Relaxed structures: MgBi2O6

In MgBi2O6, one Bi atom in 8 was replaced by Zr or Ir. All runs used one cell of 36 atoms, in which the atoms and the lattice relaxed.

MgBi2O6 (P42/mnm), relaxed in GAM (VASP):
{"group": "P4_2/mnm", "cell": {"a": 4.932, "c": 9.909}, "sites": [["Bi", "4e", 0, 0, 0.3326], ["Mg", "2a", 0, 0, 0], ["O", "4g", 0.1961, 0.1961, 0.5], ["O", "8j", 0.1916, 0.1916, 0.165]]}

MgBi2O6 (P42/mnm), relaxed in r2SCANh (our DFT code):
{"group": "P4_2/mnm", "cell": {"a": 4.821, "c": 9.702}, "sites": [["Bi", "4e", 0, 0, 0.3329], ["Mg", "2a", 0, 0, 0], ["O", "4g", 0.1957, 0.1957, 0.5], ["O", "8j", 0.1932, 0.1932, 0.1663]]}

Zr substituting for Bi in MgBi2O6 (P42/mnm), 1 in 8, relaxed in r2SCAN (our DFT code):
36
Lattice="-4.8407 4.8407 0 -4.8586 -4.8586 0 -0.0089 -4.8496 9.739" pbc="T T T"
Mg -4.859 -4.859 0.03
O -3.383 -3.383 0.017
O -1.476 -1.476 0.017
O -5.809 -3.908 1.633
Bi -7.279 -2.438 1.612
O -8.749 -0.969 1.633
O -3.921 -0.938 1.61
O -5.778 0.92 1.61
Bi -2.429 -2.429 1.659
Zr -4.859 -4.859 3.216
O -3.379 -3.379 3.239
O -1.48 -1.48 3.239
Bi -4.85 -0.009 3.24
O -6.34 -1.499 3.259
O -3.36 1.481 3.259
Mg -2.429 -2.429 4.837
O -3.912 -5.805 4.875
O -5.805 -3.912 4.875
Mg -7.279 -2.438 4.883
O -3.898 -0.961 4.869
O -5.801 0.943 4.869
O -6.355 -6.355 6.471
Bi -4.859 -4.859 6.472
O -8.219 -3.379 6.495
O -3.362 -3.362 6.471
O -6.338 -1.498 6.495
Bi -4.85 -0.009 6.504
O -3.926 -5.791 8.124
O -5.791 -3.926 8.124
O -0.939 -3.919 8.133
Bi -7.279 -2.438 8.127
Bi -2.429 -2.429 8.101
O -3.919 -0.939 8.133
O -6.33 -6.33 9.719
Mg -4.859 -4.859 9.729
O -3.387 -3.387 9.719

Zr substituting for Bi in MgBi2O6 (P42/mnm), 1 in 8, relaxed in PBEsol (our DFT code):
36
Lattice="-4.847 4.847 0 -4.8639 -4.8639 0 -0.0085 -4.8554 9.7654" pbc="T T T"
Mg -4.864 -4.864 0.037
O -3.389 -3.389 0.021
O -1.475 -1.475 0.021
O -5.811 -3.917 1.648
Bi -7.287 -2.44 1.615
O -8.764 -0.964 1.648
O -3.929 -0.935 1.608
O -5.782 0.918 1.608
Bi -2.432 -2.432 1.669
Zr -4.864 -4.864 3.221
Bi -4.855 -0.008 3.25
O -3.385 -3.385 3.253
O -6.35 -1.503 3.273
O -1.478 -1.478 3.253
O -3.361 1.486 3.273
Mg -2.432 -2.432 4.844
O -3.918 -5.81 4.874
O -5.81 -3.918 4.874
Mg -7.287 -2.44 4.895
O -3.9 -0.964 4.883
O -5.811 0.947 4.883
O -6.366 -6.366 6.48
Bi -4.864 -4.864 6.481
O -8.226 -3.379 6.507
O -3.362 -3.362 6.48
O -6.349 -1.502 6.507
Bi -4.855 -0.008 6.523
O -3.934 -5.794 8.148
O -5.794 -3.934 8.148
Bi -2.432 -2.432 8.123
O -0.937 -3.927 8.165
Bi -7.287 -2.44 8.152
O -3.927 -0.937 8.165
O -6.334 -6.334 9.746
O -3.394 -3.394 9.746
Mg -4.864 -4.864 9.754

Zr substituting for Bi in MgBi2O6 (P42/mnm), 1 in 8, relaxed in GAM (VASP):
36
Lattice="-4.9242 4.9242 0 -4.941 -4.941 0 -0.0084 -4.9326 9.8714" pbc="T T T"
Mg -4.941 -4.941 0.036
O -3.439 -3.439 0.021
O -1.502 -1.502 0.021
Bi -7.403 -2.479 1.64
O -3.992 -0.949 1.627
O -5.873 0.932 1.627
O -5.901 -3.981 1.672
Bi -2.47 -2.47 1.692
O -8.905 -0.977 1.672
Zr -4.941 -4.941 3.243
O -3.439 -3.439 3.289
O -6.452 -1.528 3.311
O -1.502 -1.502 3.289
Bi -4.933 -0.008 3.28
O -3.413 1.511 3.311
O -3.985 -5.897 4.923
O -5.897 -3.985 4.923
Mg -7.403 -2.479 4.948
Mg -2.47 -2.47 4.899
O -3.966 -0.975 4.935
O -5.899 0.959 4.935
O -6.469 -6.469 6.55
Bi -4.941 -4.941 6.55
O -8.355 -3.431 6.576
O -3.413 -3.413 6.55
O -6.451 -1.527 6.576
Bi -4.933 -0.008 6.599
O -3.997 -5.885 8.236
O -5.885 -3.997 8.236
Bi -7.403 -2.479 8.235
Bi -2.47 -2.47 8.207
O -0.951 -3.99 8.253
O -3.99 -0.951 8.253
O -6.439 -6.439 9.854
Mg -4.941 -4.941 9.858
O -3.442 -3.442 9.854

Zr substituting for Bi in MgBi2O6 (P42/mnm), 1 in 8, relaxed in r2SCAN+rVV10 (our DFT code):
36
Lattice="-4.8216 4.8216 0 -4.8393 -4.8393 0 -0.0089 -4.8305 9.7251" pbc="T T T"
Mg -4.839 -4.839 0.029
O -3.373 -3.373 0.017
O -1.467 -1.467 0.017
O -5.785 -3.893 1.627
Bi -7.25 -2.429 1.608
O -8.715 -0.964 1.627
O -3.906 -0.934 1.604
O -5.755 0.916 1.604
Bi -2.42 -2.42 1.656
Zr -4.839 -4.839 3.214
O -3.364 -3.364 3.238
O -1.475 -1.475 3.238
Bi -4.83 -0.009 3.236
O -6.315 -1.494 3.257
O -3.346 1.476 3.257
Mg -2.42 -2.42 4.83
O -3.893 -5.786 4.868
O -5.786 -3.893 4.868
Mg -7.25 -2.429 4.876
O -3.879 -0.96 4.863
O -5.782 0.942 4.863
O -6.33 -6.33 6.459
Bi -4.839 -4.839 6.462
O -8.187 -3.365 6.484
O -3.348 -3.348 6.459
O -6.314 -1.492 6.484
Bi -4.83 -0.009 6.493
O -3.911 -5.768 8.115
O -5.768 -3.911 8.115
O -0.935 -3.904 8.124
Bi -7.25 -2.429 8.117
Bi -2.42 -2.42 8.091
O -3.904 -0.935 8.124
O -6.302 -6.302 9.705
Mg -4.839 -4.839 9.716
O -3.377 -3.377 9.705

Zr substituting for Bi in MgBi2O6 (P42/mnm), 1 in 8, relaxed in HSE06 (our DFT code):
36
Lattice="-4.8297 4.8297 0 -4.8439 -4.8439 0 -0.0071 -4.8368 9.6743" pbc="T T T"
Mg -4.844 -4.844 0.02
O -3.363 -3.363 0.013
O -1.481 -1.481 0.013
O -5.799 -3.889 1.632
Bi -7.259 -2.429 1.598
Bi -2.422 -2.422 1.636
O -8.719 -0.969 1.632
O -3.905 -0.939 1.62
O -5.769 0.925 1.62
Zr -4.844 -4.844 3.189
O -3.369 -3.369 3.205
O -6.32 -1.49 3.224
O -1.475 -1.475 3.205
Bi -4.837 -0.007 3.22
O -3.354 1.476 3.224
Mg -2.422 -2.422 4.813
O -3.897 -0.947 4.836
O -5.776 0.932 4.836
O -3.908 -5.779 4.851
O -5.779 -3.908 4.851
Mg -7.259 -2.429 4.85
O -6.33 -6.33 6.442
Bi -4.844 -4.844 6.448
O -3.357 -3.357 6.442
O -8.2 -3.371 6.461
O -6.317 -1.487 6.461
Bi -4.837 -0.007 6.464
Bi -2.422 -2.422 8.047
O -3.907 -5.78 8.06
O -5.78 -3.907 8.06
O -0.941 -3.903 8.06
Bi -7.259 -2.429 8.066
O -3.903 -0.941 8.06
O -6.321 -6.321 9.656
Mg -4.844 -4.844 9.667
O -3.367 -3.367 9.656

Ir substituting for Bi in MgBi2O6 (P42/mnm), 1 in 8, spin-polarized, relaxed in r2SCAN (our DFT code):
36
Lattice="-4.8123 4.8123 0 -4.8034 -4.8034 0 0.0045 -4.8078 9.7334" pbc="T T T"
Mg -4.803 -4.803 0.044
O -3.349 -3.349 0.018
O -6.264 -1.451 0.027
O -1.454 -1.454 0.018
O -3.352 1.46 0.027
Bi -2.402 -2.402 1.649
O -3.88 -0.924 1.63
O -5.736 0.933 1.63
O -5.687 -3.919 1.698
Bi -7.21 -2.397 1.663
O -8.732 -0.875 1.698
Ir -4.803 -4.803 3.229
O -3.404 -3.404 3.274
O -6.276 -1.464 3.282
O -1.399 -1.399 3.274
Bi -4.808 0.004 3.261
O -3.34 1.472 3.282
O -3.897 -5.709 4.659
O -5.709 -3.897 4.659
Mg -7.21 -2.397 4.842
Mg -2.402 -2.402 4.872
O -3.853 -0.95 4.872
O -5.763 0.959 4.872
Bi -4.803 -4.803 6.441
O -6.29 -6.29 6.477
O -8.127 -3.315 6.452
O -3.317 -3.317 6.477
O -6.292 -1.48 6.452
Bi -4.808 0.004 6.503
O -3.876 -5.731 8.105
O -5.731 -3.876 8.105
O -0.918 -3.886 8.141
Bi -7.21 -2.397 8.117
Bi -2.402 -2.402 8.122
O -3.886 -0.918 8.141
Mg -4.803 -4.803 9.723

Ir substituting for Bi in MgBi2O6 (P42/mnm), 1 in 8, spin-polarized, relaxed in PBEsol (our DFT code) (doubtful):
36
Lattice="-4.8274 4.8274 0 -4.8083 -4.8083 0 0.0095 -4.8179 9.7944" pbc="T T T"
Mg -4.808 -4.808 0.036
O -3.357 -3.357 0.008
O -1.451 -1.451 0.008
O -6.274 -1.446 0.032
O -3.362 1.465 0.032
Bi -2.404 -2.404 1.637
O -3.896 -0.913 1.642
O -5.74 0.932 1.642
O -5.683 -3.934 1.725
Bi -7.222 -2.395 1.672
O -8.761 -0.855 1.725
Ir -4.808 -4.808 3.254
O -3.451 -3.451 3.337
O -6.293 -1.466 3.305
O -1.357 -1.357 3.337
Bi -4.818 0.01 3.283
O -3.343 1.485 3.305
O -3.898 -5.719 4.678
O -5.719 -3.898 4.678
Mg -7.222 -2.395 4.869
Mg -2.404 -2.404 4.919
O -3.855 -0.954 4.892
O -5.781 0.973 4.892
O -6.301 -6.301 6.515
Bi -4.808 -4.808 6.478
O -8.138 -3.311 6.475
O -3.316 -3.316 6.515
O -6.306 -1.478 6.475
Bi -4.818 0.01 6.539
O -3.883 -5.734 8.154
O -5.734 -3.883 8.154
O -0.913 -3.896 8.193
Bi -7.222 -2.395 8.156
Bi -2.404 -2.404 8.174
O -3.896 -0.913 8.193
Mg -4.808 -4.808 9.78

Ir substituting for Bi in MgBi2O6 (P42/mnm), 1 in 8, spin-polarized, relaxed in r2SCAN+rVV10 (our DFT code):
36
Lattice="-4.7916 4.7916 0 -4.7839 -4.7839 0 0.0038 -4.7878 9.722" pbc="T T T"
Mg -4.784 -4.784 0.043
O -3.339 -3.339 0.019
O -6.235 -1.443 0.027
O -1.445 -1.445 0.019
O -3.341 1.451 0.027
Bi -2.392 -2.392 1.645
O -3.864 -0.92 1.625
O -5.711 0.927 1.625
O -5.665 -3.903 1.694
Bi -7.18 -2.388 1.66
O -8.695 -0.873 1.694
Ir -4.784 -4.784 3.226
O -3.39 -3.39 3.271
O -6.25 -1.459 3.28
O -1.394 -1.394 3.271
Bi -4.788 0.004 3.259
O -3.325 1.466 3.28
O -3.879 -5.689 4.658
O -5.689 -3.879 4.658
Mg -7.18 -2.388 4.837
Mg -2.392 -2.392 4.865
O -3.834 -0.95 4.866
O -5.742 0.958 4.866
Bi -4.784 -4.784 6.431
O -8.093 -3.301 6.442
O -6.267 -1.475 6.442
O -6.265 -6.265 6.467
O -3.303 -3.303 6.467
Bi -4.788 0.004 6.493
O -3.861 -5.707 8.097
O -5.707 -3.861 8.097
O -0.914 -3.87 8.134
Bi -7.18 -2.388 8.109
Bi -2.392 -2.392 8.114
O -3.87 -0.914 8.134
Mg -4.784 -4.784 9.711

Ir substituting for Bi in MgBi2O6 (P42/mnm), 1 in 8, spin-polarized, relaxed in HSE06 (our DFT code):
36
Lattice="-4.7939 4.7939 0 -4.7882 -4.7882 0 0.0029 -4.791 9.6403" pbc="T T T"
O -3.327 -3.327 0.016
O -6.251 -1.457 0.021
O -1.461 -1.461 0.016
O -3.331 1.463 0.021
Mg -4.788 -4.788 0.05
Bi -7.185 -2.391 1.647
Bi -2.394 -2.394 1.641
O -3.862 -0.927 1.622
O -5.72 0.932 1.622
O -5.68 -3.896 1.681
O -8.69 -0.886 1.681
Ir -4.788 -4.788 3.197
O -3.391 -3.391 3.225
O -6.25 -1.456 3.236
O -1.398 -1.398 3.225
Bi -4.791 0.003 3.225
O -3.332 1.462 3.236
O -3.893 -5.683 4.65
O -5.683 -3.893 4.65
Mg -7.185 -2.391 4.798
Mg -2.394 -2.394 4.823
O -3.85 -0.938 4.828
O -5.732 0.943 4.828
O -6.264 -6.264 6.428
Bi -4.788 -4.788 6.375
O -8.106 -3.312 6.409
O -3.313 -3.313 6.428
O -6.265 -1.471 6.409
Bi -4.791 0.003 6.443
O -3.861 -5.715 8.005
O -5.715 -3.861 8.005
Bi -7.185 -2.391 8.037
Bi -2.394 -2.394 8.041
O -0.921 -3.867 8.05
O -3.867 -0.921 8.05
Mg -4.788 -4.788 9.625

Ir substituting for Bi in MgBi2O6 (P42/mnm), 1 in 8, spin-polarized, relaxed in r2SCANh (our DFT code):
36
Lattice="-4.7856 4.7856 0 -4.7809 -4.7809 0 0.0023 -4.7833 9.6591" pbc="T T T"
Mg -4.781 -4.781 0.048
O -3.329 -3.329 0.018
O -1.452 -1.452 0.018
O -6.235 -1.45 0.021
O -3.331 1.454 0.021
Bi -7.174 -2.388 1.649
Bi -2.39 -2.39 1.643
O -3.858 -0.923 1.619
O -5.708 0.927 1.619
O -5.669 -3.892 1.679
O -8.678 -0.884 1.679
Ir -4.781 -4.781 3.205
O -3.383 -3.383 3.238
O -6.241 -1.456 3.249
O -1.398 -1.398 3.238
Bi -4.783 0.002 3.232
O -3.325 1.46 3.249
O -3.881 -5.68 4.652
O -5.68 -3.881 4.652
Mg -7.174 -2.388 4.807
Mg -2.39 -2.39 4.832
O -3.838 -0.942 4.836
O -5.728 0.947 4.836
O -6.257 -6.257 6.435
Bi -4.781 -4.781 6.387
O -8.09 -3.305 6.414
O -3.305 -3.305 6.435
O -6.257 -1.471 6.414
Bi -4.783 0.002 6.453
O -3.857 -5.705 8.031
O -5.705 -3.857 8.031
O -0.918 -3.863 8.073
Bi -7.174 -2.388 8.056
Bi -2.39 -2.39 8.059
O -3.863 -0.918 8.073
Mg -4.781 -4.781 9.646
